Computed properties of TiCoGe2Si2 (R3m)

The starting structure is that of CoNiSi4 (R-3m), with Ni replaced by Ti and half of the Si replaced by Ge in one ordered arrangement.

PBE: plane-wave DFT (VASP), gave the structure
MACE-MPA-0: machine-learned potential, relaxed for itself

Computing times, on virtual CPUs of a shared server
Method | k-points | One run
PBE (VASP) | 10×10×10 | not given
r2SCAN (GPAW) | 10×10×10 | 10 min on 8 CPUs
MACE-MPA-0 | n/a | under 1 s on 1 CPU
One run is the wall time to compute the 6-atom cell from scratch, at fixed geometry with those k-points, plus any analysis of its bands, orbitals and charges, which differs between methods.

The density of states is a broadened average over interpolated bands, and can be 20% or more from the value at the Fermi level itself. The properties listed below are for a state with no moment on Co.

The crystal is trigonal, R3m (No. 160, hexagonal axes), with a = 3.713 Å, c = 23.604 Å. Its sites are Si 3a (0, 0, 0.0985), 3a (0, 0, 0.3794); Ti 3a (0, 0, 0.4964); Co 3a (0, 0, 0.0029); Ge 3a (0, 0, 0.6256), 3a (0, 0, 0.8971).

Formation energy (eV/atom): PBE gives −0.277, MACE-MPA-0 gives −0.278
Volume per atom (Å³): PBE gives 15.66, MACE-MPA-0 gives 15.51
Bulk modulus (GPa): MACE-MPA-0 gives 115
Density of states at E_F (states/eV per atom): PBE gives 0.38

It has no band gap in PBE, and the states at the Fermi level are mainly Ti d and Co d.

At 0 K, MACE-MPA-0 finds no imaginary vibration in a supercell of 24 atoms.